Relaxed structures: CaCN2

One point defect at a time was put into CaCN2: N-on-C antisite; C-on-N antisite; Ca vacancy. The perfect cell has 32 atoms. Its lattice was held, and the atoms relaxed.

A neutral N-on-C antisite in CaCN2 (R-3m), 32-atom cell, spin-polarized, relaxed in PBE (VASP):
{"group": "R-3m", "cell": {"a": 7.444, "c": 29.739}, "sites": [["C", "3b", 0, 0, 0.5], ["C", "9d", 0, 0.5, 0.5], ["C", "9e", 0, 0.5, 0], ["Ca", "6c", 0, 0, 0.2501], ["Ca", "18h", 0.0018, 0.5009, 0.2496], ["N", "3a", 0, 0, 0], ["N", "6c", 0, 0, 0.0415], ["N", "6c", 0, 0, 0.4584], ["N", "18h", 0, 0.5, 0.0416], ["N", "18h", 0.0001, 0.5001, 0.4584]]}

A neutral C-on-N antisite in CaCN2 (R-3m), 32-atom cell, spin-polarized, relaxed in PBE (VASP):
{"group": "R3m", "cell": {"a": 7.444, "c": 29.739}, "sites": [["C", "3a", 0, 0, 0.2498], ["C", "3a", 0, 0, 0.7098], ["C", "3a", 0, 0, 0.7536], ["C", "9b", 0.0002, 0.5001, 0.7497], ["C", "9b", 0.167, 0.334, 0.5829], ["Ca", "3a", 0, 0, 0.0005], ["Ca", "3a", 0, 0, 0.4991], ["Ca", "9b", 0.001, 0.5005, 0.999], ["Ca", "9b", 0.1681, 0.3361, 0.834], ["N", "3a", 0, 0, 0.2082], ["N", "3a", 0, 0, 0.2913], ["N", "3a", 0, 0, 0.7954], ["N", "9b", 0.0015, 0.5007, 0.7914], ["N", "9b", 0.0024, 0.5012, 0.2079], ["N", "9b", 0.1672, 0.3344, 0.0415], ["N", "9b", 0.1685, 0.337, 0.6244]]}

A neutral Ca vacancy in CaCN2 (R-3m), 32-atom cell, spin-polarized, relaxed in PBE (VASP):
{"group": "R-3m", "cell": {"a": 7.444, "c": 29.739}, "sites": [["C", "6c", 0, 0, 0.2492], ["C", "18h", 0.0173, 0.5087, 0.2484], ["Ca", "3b", 0, 0, 0.5], ["Ca", "9d", 0, 0.5, 0.5], ["Ca", "9e", 0, 0.5, 0], ["N", "6c", 0, 0, 0.2075], ["N", "6c", 0, 0, 0.2906], ["N", "18h", 0.0011, 0.5005, 0.7933], ["N", "18h", 0.0395, 0.5197, 0.2891]]}
